WPbO4 (P213)

This crystal was derived from WSnO4 (P213) by replacing Sn by Pb.

We optimised the atoms and lattice with plane-wave r2SCAN in VASP, keeping the symmetry. We then ran the hybrid HSE06 (VASP) on the result. For comparison we relaxed it with PBEsol (GPAW) and the machine-learned potential PET-OMat-S.

Computing times, on virtual CPUs of a shared Intel Xeon server
Method | k-points | One run
r2SCAN (VASP) | 4×4×4 | not given
r2SCAN (GPAW) | 4×4×4 | 80 min on 8 CPUs
PBEsol (GPAW) | 4×4×4 | 3.8 min on 8 CPUs
r2SCAN+rVV10 (VASP) | 4×4×4 | not given
HSE06 (VASP) | 2×2×2 | not given
PET-OMat-S | n/a | under 1 s on 1 CPU
One run is the wall time to compute the 24-atom cell from scratch, at fixed geometry with those k-points, plus any analysis of its bands, orbitals and charges, which differs between methods.

Spin-orbit coupling is left out of the properties listed below, though the crystal holds Pb and W.

{"space_group": "P213 (No. 198)", "abc_angstrom": [7.381, 7.381, 7.381], "angles": [90, 90, 90], "sites": [["O", "12b", 0.0424, 0.6302, 0.2194], ["O", "4a", 0.3087, 0.3087, 0.3087], ["Pb", "4a", 0.1482, 0.3518, 0.6482], ["W", "4a", 0.1681, 0.1681, 0.1681]]}

Pb has 6 O at 2.35 to 2.79 Å; W has 4 O at 1.78 to 1.80 Å.

Band gap (eV): r2SCAN gives 4.86, HSE06 gives 5.70, PBEsol gives 4.41
Formation energy (eV/atom): r2SCAN gives −2.052, PBEsol gives −1.898
Volume per atom (Å³): r2SCAN gives 16.76, PBEsol gives 16.50, PET-OMat-S gives 18.60
Bulk modulus (GPa): PET-OMat-S gives 27
Harmonic-mean electron mass (m_e): r2SCAN gives 3.042, PBEsol gives 3.004
Harmonic-mean hole mass (m_e): r2SCAN gives 4.27, PBEsol gives 4.28

In r2SCAN the gap is nearly direct; the valence edge is mainly O p and Pb s; the conduction edge is mainly W d.

A sample of this composition has been made, with a cell that fits I41/a (quoted by Errandonea et al., 2006).

At 0 K, PET-OMat-S finds no imaginary vibration at the zone centre.